Relaxed structures: AgGaS2

The amount of Pt in AgGaS2 was varied, by putting it in place of one Ag atom in cells of 32 and 16 atoms. In each cell the atoms and the lattice relaxed.

Pt substituting for Ag in AgGaS2 (I-42d), 12.5% Pt, spin-polarized, relaxed in r2SCAN (VASP):
{"group": "I-4", "cell": {"a": 8.132, "c": 20.548}, "sites": [["Ag", "2b", 0, 0, 0.5], ["Ag", "2c", 0, 0.5, 0.25], ["Ag", "2d", 0, 0.5, 0.75], ["Ag", "8g", 0.2402, 0.2483, 0.1242], ["Ga", "4e", 0, 0, 0.2522], ["Ga", "4f", 0, 0.5, 0.5024], ["Ga", "8g", 0.2466, 0.7524, 0.1233], ["Pt", "2a", 0, 0, 0], ["S", "8g", 0.0175, 0.7317, 0.5641], ["S", "8g", 0.0195, 0.2335, 0.3145], ["S", "8g", 0.0198, 0.2289, 0.8118], ["S", "8g", 0.0202, 0.7399, 0.0557]]}

Pt substituting for Ag in AgGaS2 (I-42d), 12.5% Pt, spin-polarized, relaxed in PBEsol (GPAW):
{"group": "I-4", "cell": {"a": 8.03, "c": 20.857}, "sites": [["Ag", "2b", 0, 0, 0.5], ["Ag", "2c", 0, 0.5, 0.25], ["Ag", "2d", 0, 0.5, 0.75], ["Ag", "8g", 0.241, 0.2486, 0.1241], ["Ga", "4e", 0, 0, 0.252], ["Ga", "4f", 0, 0.5, 0.502], ["Ga", "8g", 0.2464, 0.7521, 0.1233], ["Pt", "2a", 0, 0, 0], ["S", "8g", 0.0127, 0.7366, 0.5639], ["S", "8g", 0.0144, 0.2382, 0.3143], ["S", "8g", 0.0145, 0.7443, 0.0563], ["S", "8g", 0.0148, 0.2338, 0.812]]}

Pt substituting for Ag in AgGaS2 (I-42d), 25% Pt, spin-polarized, relaxed in r2SCAN (VASP):
16
Lattice="-2.8788 2.8651 5.0772 2.8788 -2.8651 5.0772 5.7717 5.7441 0" pbc="T T T"
Pt 0 0 0.067
S 1.634 1.365 1.14
S 4.138 4.379 1.14
Ag 0.024 2.736 2.528
Ag 5.748 3.008 2.528
S 4.311 1.254 3.753
S 1.461 4.49 3.753
S 1.498 -1.259 3.932
S 4.274 7.003 3.932
Ga 0 0 5.115
Ag 2.886 2.872 5.112
S 1.242 1.414 6.387
S 4.529 4.33 6.387
Ga -0.019 2.845 7.616
Ga 5.79 2.9 7.616
Ga 2.886 2.872 10.079

Pt substituting for Ag in AgGaS2 (I-42d), 25% Pt, spin-polarized, relaxed in PBEsol (GPAW):
16
Lattice="-2.8402 2.8279 5.1703 2.8402 -2.8279 5.1703 5.6955 5.6708 0" pbc="T T T"
Pt 0 0 0.029
S 1.548 1.355 1.175
S 4.147 4.316 1.175
Ga 2.814 -0.016 2.586
Ag 0.031 2.724 2.58
Ag 5.664 2.947 2.58
Ga 2.882 5.687 2.586
S 4.251 1.289 3.834
S 1.444 4.382 3.834
S 1.467 -1.305 3.985
S 4.228 6.976 3.985
Ga 0 0 5.2
Ag 2.848 2.835 5.207
S 1.277 1.397 6.502
S 4.418 4.274 6.502
Ga 2.848 2.835 10.283
